Relaxed structures: InGaSTe

One point defect at a time was put into InGaSTe: Te-on-S antisite; O interstitial. The perfect cell has 32 atoms. Its lattice was held, and the atoms relaxed.

A neutral Te-on-S antisite in InGaSTe (P-6m2), 32-atom cell, relaxed in r2SCAN+D3(BJ):
{"group": "P3m1", "cell": {"a": 7.896, "c": 16.768}, "sites": [["Ga", "1b", "1/3", "2/3", 0.0685], ["Ga", "1b", "1/3", "2/3", 0.9222], ["Ga", "3d", 0.3362, 0.1681, 0.9235], ["Ga", "3d", 0.3488, 0.1744, 0.0688], ["In", "1a", 0, 0, 0.4193], ["In", "1a", 0, 0, 0.5834], ["In", "3d", 0.0018, 0.5009, 0.5848], ["In", "3d", 0.0033, 0.5016, 0.4209], ["S", "1a", 0, 0, 0.8737], ["S", "3d", 0.0017, 0.5009, 0.8697], ["S", "3d", 0.5012, 0.0023, 0.1229], ["Te", "1a", 0, 0, 0.1415], ["Te", "1b", "1/3", "2/3", 0.3246], ["Te", "1b", "1/3", "2/3", 0.6795], ["Te", "3d", 0.3327, 0.1663, 0.6776], ["Te", "3d", 0.3364, 0.1682, 0.3275]]}

A neutral Te-on-S antisite in InGaSTe (P-6m2), 32-atom cell, relaxed in rVV10:
{"group": "P3m1", "cell": {"a": 8.075, "c": 16.705}, "sites": [["Ga", "1b", "1/3", "2/3", 0.0704], ["Ga", "1b", "1/3", "2/3", 0.92], ["Ga", "3d", 0.336, 0.168, 0.9219], ["Ga", "3d", 0.3498, 0.1749, 0.0707], ["In", "1a", 0, 0, 0.4171], ["In", "1a", 0, 0, 0.5849], ["In", "3d", 0.002, 0.501, 0.5867], ["In", "3d", 0.0041, 0.5021, 0.419], ["S", "1a", 0, 0, 0.8713], ["S", "3d", 0.0024, 0.5012, 0.8671], ["S", "3d", 0.5019, 0.0039, 0.126], ["Te", "1a", 0, 0, 0.1441], ["Te", "1b", "1/3", "2/3", 0.3202], ["Te", "1b", "1/3", "2/3", 0.6828], ["Te", "3d", 0.3326, 0.1663, 0.6809], ["Te", "3d", 0.3372, 0.1686, 0.3241]]}

A neutral Te-on-S antisite in InGaSTe (P-6m2), 32-atom cell, relaxed in r2SCAN+rVV10:
{"group": "P3m1", "cell": {"a": 7.891, "c": 16.74}, "sites": [["Ga", "1b", "1/3", "2/3", 0.0689], ["Ga", "1b", "1/3", "2/3", 0.9222], ["Ga", "3d", 0.3363, 0.1682, 0.9234], ["Ga", "3d", 0.3491, 0.1745, 0.0689], ["In", "1a", 0, 0, 0.4191], ["In", "1a", 0, 0, 0.5834], ["In", "3d", 0.0019, 0.5009, 0.585], ["In", "3d", 0.0033, 0.5017, 0.4208], ["S", "1a", 0, 0, 0.8733], ["S", "3d", 0.0018, 0.5009, 0.8693], ["S", "3d", 0.5012, 0.0024, 0.1235], ["Te", "1a", 0, 0, 0.1417], ["Te", "1b", "1/3", "2/3", 0.324], ["Te", "1b", "1/3", "2/3", 0.68], ["Te", "3d", 0.3326, 0.1663, 0.678], ["Te", "3d", 0.3365, 0.1682, 0.327]]}

A neutral O interstitial in InGaSTe (P-6m2), 32-atom cell, relaxed in r2SCAN+D3(BJ):
33
Lattice="7.8964 0 0 -3.9482 6.8385 0 0 0 16.768" pbc="T T T"
Ga 3.895 0.086 1.214
Ga 1.903 3.469 1.248
Ga 5.887 3.469 1.248
Ga 7.843 0.06 1.253
S -0.053 2.33 2.149
S 3.895 2.341 2.119
S -2.016 5.77 2.111
S 1.91 5.77 2.111
Te 1.923 3.32 5.396
Te 5.867 3.32 5.396
Te -0.053 6.739 5.404
Te 3.895 6.739 5.378
In -0.053 2.173 6.962
In 3.895 2.181 6.976
In -2.037 5.601 6.967
In 1.931 5.601 6.967
In -0.053 2.153 9.715
In 3.895 2.165 9.729
In -2.034 5.584 9.72
In 1.928 5.584 9.72
Te 1.911 3.301 11.293
Te 5.879 3.301 11.293
Te -0.053 6.713 11.283
Te 3.895 6.722 11.312
O 3.895 1.307 14.29
S 3.895 2.903 14.433
S -0.053 2.363 14.666
S -2.039 5.74 14.671
S 1.933 5.74 14.671
Ga -0.053 6.749 15.538
Ga -0.053 0.095 15.572
Ga -1.989 3.568 15.577
Ga 1.883 3.568 15.577

A neutral O interstitial in InGaSTe (P-6m2), 32-atom cell, relaxed in rVV10:
33
Lattice="8.0754 0 0 -4.0377 6.9935 0 0 0 16.7054" pbc="T T T"
Ga 3.983 0.104 1.234
Ga 8.021 0.064 1.288
Ga 1.945 3.549 1.276
Ga 6.021 3.549 1.276
S -2.059 5.91 2.145
S 1.951 5.91 2.145
S -0.054 2.38 2.192
S 3.983 2.4 2.163
Te 1.969 3.392 5.322
Te 5.997 3.392 5.322
Te -0.054 6.887 5.329
Te 3.983 6.885 5.299
In -0.054 2.216 6.903
In 3.983 2.225 6.927
In -2.084 5.724 6.915
In 1.976 5.724 6.915
In -0.054 2.191 9.706
In 3.983 2.211 9.732
In -2.079 5.707 9.718
In 1.97 5.707 9.718
Te 1.948 3.368 11.311
Te 6.019 3.368 11.311
Te -0.054 6.858 11.305
Te 3.983 6.867 11.336
O 3.983 1.351 14.161
S 3.983 2.973 14.335
S -0.054 2.422 14.565
S -2.074 5.869 14.568
S 1.966 5.869 14.568
Ga -0.054 6.912 15.446
Ga -0.054 0.101 15.488
Ga -2.021 3.653 15.493
Ga 1.912 3.653 15.493

A neutral O interstitial in InGaSTe (P-6m2), 32-atom cell, relaxed in r2SCAN+rVV10:
33
Lattice="7.8908 0 0 -3.9454 6.8336 0 0 0 16.7404" pbc="T T T"
Ga 3.892 0.085 1.213
Ga 1.902 3.462 1.248
Ga 5.883 3.462 1.248
Ga 7.838 0.056 1.254
S 3.892 2.336 2.126
S -2.015 5.763 2.114
S 1.909 5.763 2.114
S -0.053 2.321 2.155
Te 1.922 3.323 5.38
Te 5.863 3.323 5.38
Te -0.053 6.739 5.389
Te 3.892 6.74 5.361
In -0.053 2.177 6.949
In 3.892 2.186 6.963
In -2.036 5.602 6.954
In 1.93 5.602 6.954
In -0.053 2.155 9.702
In 3.892 2.168 9.716
In -2.033 5.584 9.706
In 1.927 5.584 9.706
Te 1.909 3.302 11.283
Te 5.875 3.302 11.283
Te -0.053 6.711 11.271
Te 3.892 6.721 11.302
O 3.892 1.303 14.256
S 3.892 2.9 14.404
S -0.053 2.356 14.632
S -2.036 5.731 14.638
S 1.93 5.731 14.638
Ga 7.838 0.089 15.545
Ga -1.986 3.56 15.55
Ga 1.88 3.56 15.55
Ga -0.053 6.743 15.508
